Relaxed structures: SnGe6Si

In SnGe6Si, one Ge atom in 36 (site 4 of 12) was replaced by In or Sb. All runs used one cell of 48 atoms, in which the atoms and the lattice relaxed.

SnGe6Si (Cm), relaxed in r2SCAN:
{"group": "Cm", "cell": {"a": 7.051, "b": 4.071, "c": 26.769, "beta": 95.04}, "sites": [["Ge", "2a", 0.0002, 0, 0.0007], ["Ge", "2a", 0.0003, 0.5, 0.501], ["Ge", "2a", 0.0954, 0, 0.2861], ["Ge", "2a", 0.126, 0.5, 0.8782], ["Ge", "2a", 0.1262, 0, 0.3786], ["Ge", "2a", 0.2164, 0, 0.6493], ["Ge", "2a", 0.247, 0, 0.7409], ["Ge", "2a", 0.3436, 0, 0.0307], ["Ge", "2a", 0.373, 0.5, 0.6192], ["Ge", "2a", 0.3741, 0, 0.1223], ["Ge", "2a", 0.4694, 0.5, 0.9083], ["Ge", "2a", 0.4695, 0, 0.4085], ["Si", "2a", 0.2526, 0.5, 0.2579], ["Si", "2a", 0.343, 0.5, 0.529], ["Sn", "2a", 0.093, 0.5, 0.779], ["Sn", "2a", 0.2202, 0.5, 0.1604]]}

SnGe6Si (Cm), relaxed in PBEsol:
{"group": "Cm", "cell": {"a": 7.043, "b": 4.069, "c": 26.747, "beta": 95.06}, "sites": [["Ge", "2a", 0.0002, 0, 0.0007], ["Ge", "2a", 0.0003, 0.5, 0.501], ["Ge", "2a", 0.0953, 0, 0.286], ["Ge", "2a", 0.126, 0.5, 0.8783], ["Ge", "2a", 0.1261, 0, 0.3786], ["Ge", "2a", 0.2165, 0, 0.649], ["Ge", "2a", 0.2469, 0, 0.7408], ["Ge", "2a", 0.3436, 0, 0.0306], ["Ge", "2a", 0.373, 0.5, 0.619], ["Ge", "2a", 0.374, 0, 0.1223], ["Ge", "2a", 0.4695, 0.5, 0.9083], ["Ge", "2a", 0.4695, 0, 0.4084], ["Si", "2a", 0.2525, 0.5, 0.2581], ["Si", "2a", 0.343, 0.5, 0.5288], ["Sn", "2a", 0.0933, 0.5, 0.7793], ["Sn", "2a", 0.2203, 0.5, 0.1608]]}

SnGe6Si (Cm), relaxed in HSE06:
{"group": "Cm", "cell": {"a": 7.056, "b": 4.074, "c": 26.794, "beta": 95.04}, "sites": [["Ge", "2a", 0.0002, 0, 0.0007], ["Ge", "2a", 0.0003, 0.5, 0.501], ["Ge", "2a", 0.0953, 0, 0.2859], ["Ge", "2a", 0.126, 0.5, 0.878], ["Ge", "2a", 0.1261, 0, 0.3784], ["Ge", "2a", 0.2165, 0, 0.6494], ["Ge", "2a", 0.247, 0, 0.7412], ["Ge", "2a", 0.3436, 0, 0.0307], ["Ge", "2a", 0.3731, 0.5, 0.6193], ["Ge", "2a", 0.3742, 0, 0.1225], ["Ge", "2a", 0.4695, 0.5, 0.9083], ["Ge", "2a", 0.4695, 0, 0.4085], ["Si", "2a", 0.2525, 0.5, 0.2576], ["Si", "2a", 0.343, 0.5, 0.5291], ["Sn", "2a", 0.093, 0.5, 0.779], ["Sn", "2a", 0.2201, 0.5, 0.1604]]}

SnGe6Si (started in Cm), relaxed in HSE12:
{"group": "R3m", "cell": {"a": 4.064, "c": 79.877}, "sites": [["Ge", "3a", 0, 0, 0.0306], ["Ge", "3a", 0, 0, 0.1269], ["Ge", "3a", 0, 0, 0.374], ["Ge", "3a", 0, 0, 0.4997], ["Ge", "3a", 0, 0, 0.5305], ["Ge", "3a", 0, 0, 0.6259], ["Ge", "3a", 0, 0, 0.6564], ["Ge", "3a", 0, 0, 0.7529], ["Ge", "3a", 0, 0, 0.7835], ["Ge", "3a", 0, 0, 0.8739], ["Ge", "3a", 0, 0, 0.9047], ["Ge", "3a", 0, 0, 0.9998], ["Si", "3a", 0, 0, 0.157], ["Si", "3a", 0, 0, 0.2475], ["Sn", "3a", 0, 0, 0.2799], ["Sn", "3a", 0, 0, 0.407]]}

In substituting for Ge (site 4 of 12) in SnGe6Si (Cm), 1 in 36, relaxed in r2SCAN:
48
Lattice="-0.0009 7.0688 0 6.1205 3.5337 -0.0001 -2.0399 -1.1777 -26.7625" pbc="T T T"
Ge 0 2.356 -26.752
Ge 2.04 5.891 -26.752
Ge 2.05 1.184 -25.959
Ge -0.01 4.718 -25.96
Ge 4.08 4.701 -25.96
Ge 2.064 1.191 -23.516
Ge -0.023 4.726 -23.516
Ge 4.081 4.686 -23.517
Sn 0.031 0.018 -22.456
Sn 2.009 3.552 -22.456
Sn 4.08 7.032 -22.456
Si 0.111 0.064 -19.868
Si 1.929 3.599 -19.868
Si 4.08 6.94 -19.868
In 4.08 2.356 -19.16
Ge 0 2.356 -19.13
Ge 2.04 5.891 -19.13
Ge 0 2.356 -16.631
Ge 2.04 5.891 -16.631
Ge 4.08 2.356 -16.549
Ge 2.041 1.178 -15.806
Ge -0.002 4.713 -15.806
Ge 4.08 4.711 -15.806
Ge 2.028 1.171 -13.334
Ge 0.012 4.705 -13.334
Ge 4.08 4.726 -13.334
Si -0.007 -0.004 -12.59
Si 2.046 3.53 -12.589
Si 4.08 7.076 -12.589
Ge -0.004 -0.002 -10.183
Ge 2.045 3.532 -10.182
Ge 4.08 7.074 -10.182
Ge 0 2.356 -9.385
Ge 4.081 2.356 -9.371
Ge 2.039 5.891 -9.385
Ge 0 2.355 -6.938
Ge 4.082 2.357 -6.928
Ge 2.039 5.891 -6.938
Sn 2.04 1.178 -5.913
Sn 0.001 4.709 -5.913
Sn 4.078 4.715 -5.913
Ge 2.042 1.179 -3.266
Ge 0 4.709 -3.266
Ge 4.078 4.714 -3.266
Ge -0.001 0 -2.475
Ge 2.04 3.534 -2.456
Ge 4.08 7.069 -2.456
Ge 0 0 -0.018

In substituting for Ge (site 4 of 12) in SnGe6Si (Cm), 1 in 36, relaxed in PBEsol:
48
Lattice="-0.0012 7.0639 0 6.1157 3.5309 -0.0001 -2.0383 -1.1768 -26.7266" pbc="T T T"
Ge 0 2.354 -26.714
Ge 2.038 5.887 -26.714
Ge 2.049 1.183 -25.926
Ge -0.012 4.715 -25.928
Ge 4.076 4.696 -25.928
Ge 2.066 1.193 -23.482
Ge -0.026 4.725 -23.483
Ge 4.077 4.679 -23.483
Sn 0.034 0.02 -22.415
Sn 2.004 3.552 -22.415
Sn 4.077 7.024 -22.415
Si 0.109 0.063 -19.833
Si 1.931 3.595 -19.832
Si 4.077 6.939 -19.832
Ge 0 2.354 -19.103
In 4.077 2.354 -19.139
Ge 2.038 5.887 -19.103
Ge 0 2.355 -16.608
Ge 2.038 5.886 -16.608
Ge 4.077 2.354 -16.533
Ge 2.039 1.177 -15.788
Ge -0.002 4.71 -15.788
Ge 4.076 4.708 -15.788
Ge 2.027 1.17 -13.316
Ge 0.012 4.702 -13.316
Ge 4.077 4.723 -13.316
Si -0.007 -0.004 -12.579
Si 2.045 3.528 -12.578
Si 4.076 7.072 -12.578
Ge -0.004 -0.003 -10.174
Ge 2.044 3.529 -10.172
Ge 4.077 7.069 -10.172
Ge 0 2.354 -9.381
Ge 4.078 2.354 -9.365
Ge 2.037 5.887 -9.381
Ge 0 2.353 -6.934
Ge 4.08 2.355 -6.921
Ge 2.037 5.888 -6.934
Sn 2.038 1.177 -5.899
Sn 0.001 4.705 -5.899
Sn 4.074 4.713 -5.899
Ge 2.041 1.178 -3.258
Ge 0 4.705 -3.258
Ge 4.074 4.711 -3.258
Ge -0.001 -0.001 -2.477
Ge 2.038 3.531 -2.454
Ge 4.076 7.064 -2.454
Ge -0.001 0 -0.02

In substituting for Ge (site 4 of 12) in SnGe6Si (Cm), 1 in 36, relaxed in HSE06:
48
Lattice="-0.0009 7.0749 -0.0001 6.1258 3.5367 -0.0001 -2.0415 -1.1787 -26.7933" pbc="T T T"
Ge 0.001 2.358 -26.784
Ge 2.042 5.896 -26.784
Ge 2.052 1.185 -25.988
Ge -0.01 4.722 -25.989
Ge 4.084 4.705 -25.989
Ge 2.067 1.193 -23.54
Ge -0.024 4.731 -23.541
Ge 4.084 4.689 -23.541
Sn 0.032 0.019 -22.478
Sn 2.01 3.556 -22.478
Sn 4.084 7.037 -22.478
Si 0.11 0.063 -19.894
Si 1.933 3.601 -19.894
Si 4.084 6.948 -19.894
Ge 0 2.358 -19.156
In 4.084 2.358 -19.182
Ge 2.041 5.896 -19.156
Ge 0 2.358 -16.652
Ge 2.041 5.896 -16.652
Ge 4.084 2.358 -16.568
Ge 2.042 1.179 -15.825
Ge -0.001 4.717 -15.825
Ge 4.083 4.716 -15.825
Ge 2.03 1.172 -13.349
Ge 0.012 4.709 -13.349
Ge 4.084 4.731 -13.349
Si -0.007 -0.004 -12.604
Si 2.048 3.533 -12.603
Si 4.083 7.082 -12.603
Ge -0.004 -0.002 -10.194
Ge 2.046 3.535 -10.193
Ge 4.084 7.08 -10.193
Ge 0 2.358 -9.395
Ge 4.084 2.358 -9.381
Ge 2.041 5.896 -9.395
Ge 0 2.357 -6.943
Ge 4.086 2.359 -6.932
Ge 2.041 5.897 -6.943
Sn 2.042 1.179 -5.919
Sn 0.001 4.714 -5.919
Sn 4.082 4.719 -5.919
Ge 2.044 1.18 -3.273
Ge 0 4.713 -3.273
Ge 4.081 4.718 -3.273
Ge -0.001 0 -2.48
Ge 2.042 3.537 -2.462
Ge 4.083 7.075 -2.462
Ge 0 0 -0.018

Sb substituting for Ge (site 4 of 12) in SnGe6Si (Cm), 1 in 36, relaxed in r2SCAN:
48
Lattice="-0.0004 7.0913 0.0008 6.1407 3.5453 0.0016 -2.052 -1.1847 -26.7267" pbc="T T T"
Ge 2.046 1.181 -25.949
Ge -0.01 4.727 -25.95
Ge 4.088 4.719 -25.949
Ge 2.049 1.183 -23.493
Ge -0.011 4.729 -23.493
Ge 4.09 4.718 -23.493
Sn 0.006 0.003 -22.494
Sn 2.032 3.549 -22.493
Sn 4.089 7.077 -22.493
Si 0.138 0.079 -19.9
Si 1.902 3.624 -19.899
Si 4.09 6.927 -19.898
Ge -0.003 2.362 -19.058
Sb 4.092 2.363 -19.096
Ge 2.044 5.907 -19.057
Ge -0.004 2.361 -16.584
Ge 2.042 5.907 -16.583
Ge 4.09 2.361 -16.44
Ge 2.019 1.165 -15.759
Ge 0.018 4.711 -15.759
Ge 4.089 4.752 -15.759
Ge 2.04 1.178 -13.288
Ge 0.003 4.724 -13.288
Ge 4.092 4.732 -13.287
Si -0.005 -0.003 -12.556
Si 2.048 3.543 -12.555
Si 4.092 7.094 -12.554
Ge -0.004 -0.003 -10.151
Ge 2.046 3.543 -10.15
Ge 4.091 7.092 -10.149
Ge -0.003 2.362 -9.36
Ge 4.091 2.362 -9.354
Ge 2.044 5.908 -9.359
Ge -0.001 2.363 -6.912
Ge 4.094 2.364 -6.907
Ge 2.046 5.909 -6.911
Sn 2.046 1.181 -5.913
Sn 0 4.726 -5.913
Sn 4.092 4.728 -5.912
Ge 2.047 1.182 -3.263
Ge 0 4.726 -3.263
Ge 4.092 4.728 -3.262
Ge 0 0 -2.478
Ge 2.047 3.545 -2.469
Ge 4.093 7.091 -2.468
Ge 0 0 -0.017
Ge 2.047 3.545 -0.004
Ge 4.093 7.091 -0.003

Sb substituting for Ge (site 4 of 12) in SnGe6Si (Cm), 1 in 36, relaxed in PBEsol:
48
Lattice="-0.001 7.0814 0.0008 6.1312 3.5398 0.0016 -2.0491 -1.183 -26.717" pbc="T T T"
Ge 2.042 1.179 -25.939
Ge -0.011 4.72 -25.94
Ge 4.081 4.712 -25.939
Ge 2.045 1.181 -23.483
Ge -0.01 4.722 -23.484
Ge 4.084 4.712 -23.483
Sn 0.004 0.002 -22.479
Sn 2.031 3.543 -22.478
Sn 4.083 7.069 -22.477
Si 0.133 0.077 -19.894
Si 1.904 3.617 -19.893
Si 4.083 6.921 -19.893
Sb 4.085 2.359 -19.085
Ge -0.003 2.359 -19.05
Ge 2.04 5.899 -19.049
Ge -0.005 2.358 -16.578
Ge 2.038 5.898 -16.577
Ge 4.083 2.358 -16.429
Ge 2.013 1.162 -15.752
Ge 0.019 4.703 -15.752
Ge 4.081 4.746 -15.751
Ge 2.037 1.176 -13.281
Ge 0.002 4.717 -13.28
Ge 4.085 4.725 -13.28
Si -0.006 -0.003 -12.555
Si 2.045 3.537 -12.554
Si 4.085 7.084 -12.553
Ge -0.006 -0.003 -10.152
Ge 2.042 3.537 -10.151
Ge 4.083 7.081 -10.15
Ge -0.004 2.358 -9.364
Ge 4.084 2.358 -9.357
Ge 2.039 5.899 -9.363
Ge 0 2.36 -6.916
Ge 4.088 2.36 -6.91
Ge 2.042 5.901 -6.915
Sn 2.043 1.179 -5.905
Sn -0.001 4.719 -5.905
Sn 4.085 4.721 -5.904
Ge 2.044 1.18 -3.262
Ge 0 4.719 -3.261
Ge 4.086 4.721 -3.261
Ge 0 0 -2.477
Ge 2.043 3.54 -2.468
Ge 4.087 7.081 -2.467
Ge 0 0 -0.017
Ge 2.044 3.54 -0.004
Ge 4.087 7.081 -0.003

Sb substituting for Ge (site 4 of 12) in SnGe6Si (Cm), 1 in 36, relaxed in HSE06:
48
Lattice="0.0003 7.0962 0.001 6.146 3.5484 0.0021 -2.0555 -1.1867 -26.7468" pbc="T T T"
Ge 2.045 1.181 -25.964
Ge -0.012 4.729 -25.964
Ge 4.09 4.722 -25.963
Ge 2.049 1.183 -23.503
Ge -0.011 4.731 -23.503
Ge 4.092 4.721 -23.502
Sn 0.003 0.002 -22.507
Sn 2.034 3.55 -22.506
Sn 4.092 7.082 -22.505
Si 0.13 0.075 -19.916
Si 1.909 3.623 -19.915
Si 4.092 6.938 -19.914
Ge -0.004 2.363 -19.076
Sb 4.095 2.364 -19.116
Ge 2.045 5.911 -19.075
Ge -0.005 2.362 -16.601
Ge 2.044 5.911 -16.6
Ge 4.093 2.363 -16.462
Ge 2.02 1.166 -15.776
Ge 0.018 4.714 -15.776
Ge 4.092 4.755 -15.774
Ge 2.042 1.179 -13.3
Ge 0.002 4.727 -13.3
Ge 4.095 4.735 -13.299
Si -0.005 -0.003 -12.568
Si 2.05 3.545 -12.566
Si 4.095 7.099 -12.565
Ge -0.005 -0.003 -10.16
Ge 2.047 3.546 -10.158
Ge 4.094 7.096 -10.157
Ge -0.003 2.364 -9.367
Ge 4.094 2.364 -9.361
Ge 2.046 5.912 -9.365
Ge -0.001 2.364 -6.913
Ge 4.097 2.365 -6.908
Ge 2.048 5.913 -6.912
Sn 2.047 1.182 -5.916
Sn 0 4.729 -5.915
Sn 4.095 4.731 -5.914
Ge 2.049 1.183 -3.267
Ge 0 4.729 -3.267
Ge 4.096 4.731 -3.266
Ge 0 0 -2.479
Ge 2.048 3.548 -2.471
Ge 4.097 7.096 -2.47
Ge -0.001 0 -0.013
Ge 2.048 3.548 -0.002
Ge 4.097 7.096 0

Sb substituting for Ge (site 4 of 12) in SnGe6Si (Cm), 1 in 36, relaxed in HSE12:
48
Lattice="0.001 7.0781 0.0014 6.1313 3.5399 0.0027 -2.0526 -1.1851 -26.6703" pbc="T T T"
Ge 2.038 1.177 -25.888
Ge -0.013 4.715 -25.888
Ge 4.078 4.709 -25.887
Ge 2.042 1.179 -23.434
Ge -0.013 4.718 -23.434
Ge 4.08 4.708 -23.432
Sn 0.001 0.001 -22.441
Sn 2.027 3.54 -22.44
Sn 4.08 7.063 -22.439
Si 0.129 0.075 -19.856
Si 1.903 3.613 -19.855
Si 4.081 6.919 -19.854
Sb 4.084 2.358 -19.062
Ge -0.005 2.357 -19.021
Ge 2.04 5.895 -19.02
Ge -0.006 2.356 -16.554
Ge 2.038 5.895 -16.553
Ge 4.082 2.357 -16.417
Ge 2.014 1.163 -15.734
Ge 0.017 4.702 -15.734
Ge 4.081 4.742 -15.732
Ge 2.036 1.176 -13.265
Ge 0.002 4.714 -13.265
Ge 4.085 4.723 -13.263
Si -0.006 -0.003 -12.534
Si 2.045 3.536 -12.532
Si 4.085 7.081 -12.531
Ge -0.005 -0.003 -10.131
Ge 2.042 3.536 -10.129
Ge 4.085 7.078 -10.128
Ge -0.003 2.357 -9.339
Ge 4.084 2.358 -9.334
Ge 2.041 5.897 -9.338
Ge -0.001 2.358 -6.892
Ge 4.086 2.359 -6.887
Ge 2.042 5.898 -6.891
Sn 2.042 1.179 -5.898
Sn -0.001 4.717 -5.898
Sn 4.085 4.719 -5.896
Ge 2.044 1.18 -3.257
Ge 0 4.717 -3.256
Ge 4.086 4.72 -3.255
Ge -0.001 0 -2.471
Ge 2.043 3.539 -2.462
Ge 4.088 7.078 -2.461
Ge -0.001 -0.001 -0.012
Ge 2.043 3.539 0
Ge 4.087 7.078 0.002
